Crystal record: Sc3InGa2Al4As10 (C2)

This crystal was derived from In2GaAl2N5 (I-4m2; itself made from AlN by substitution) by replacing 75% of the In by Sc in an ordered pattern, then replacing N by As.

Structure relaxed by HSE06 in the program VASP. Relaxed separately: r2SCAN (VASP) and the machine-learned potential PET-MAD-S 1.6.

Computing times, on virtual CPUs of a shared Intel Xeon server
Method | k-points | One run
HSE06 (VASP) | 2×2×2 | 9.7 min on 16 CPUs
r2SCAN (VASP) | 4×4×4 | 3.5 min on 12 CPUs
PET-MAD-S 1.6 | n/a | under 1 s on 1 CPU
One run is the wall time to compute the 20-atom cell from scratch, at fixed geometry with those k-points, plus any analysis of its bands, orbitals and charges, which differs between methods. Semilocal runs correct the energies, forces and stresses of HSE06 (VASP) for a coarse k-mesh, and a single run's time leaves them out.

The HSE06 k-mesh is coarse, which can put its gap about 0.1 eV off.

Property | HSE06 | r2SCAN | PET-MAD-S 1.6
Band gap (eV) | 1.72 | 1.28 | n/a
Formation energy (eV/atom) | −0.683 | −0.680 | −0.671
Volume per atom (Å³) | 24.98 | 24.97 | 25.03
Bulk modulus (GPa) | n/a | n/a | 63
Harmonic-mean electron mass (m_e) | n/a | 0.400 | n/a
Harmonic-mean hole mass (m_e) | n/a | 0.63 | n/a

In HSE06 the valence edge is mainly As p; the conduction edge is mainly Sc d and In s. PBEsol in the program VASP disagrees on the formation energy, giving −0.468 eV/atom.

At 0 K, PET-MAD-S 1.6 finds a vibration that is very soft or unstable.

The crystal is monoclinic, C2 (No. 5), with a = 5.782 Å, b = 29.886 Å, c = 5.781 Å, β = 90.1°. Its sites are As 4c (0.253, 0.2501, 0.253), 4c (0.249, 0.3601, 0.751), 4c (0.250, 0.4533, 0.250), 4c (0.250, 0.0470, 0.250), 4c (0.242, 0.1398, 0.757); Al 2b (0, 0.9064, 1/2), 2a (0, 0.4067, 0), 2a (0, 0.5935, 0), 2b (0, 0.0934, 1/2); Ga 2a (0, 0, 0), 2b (0, 0.5001, 1/2); In 2b (0, 0.6925, 1/2); Sc 2a (0, 0.1977, 0), 2a (0, 0.8046, 0), 2b (0, 0.3046, 1/2).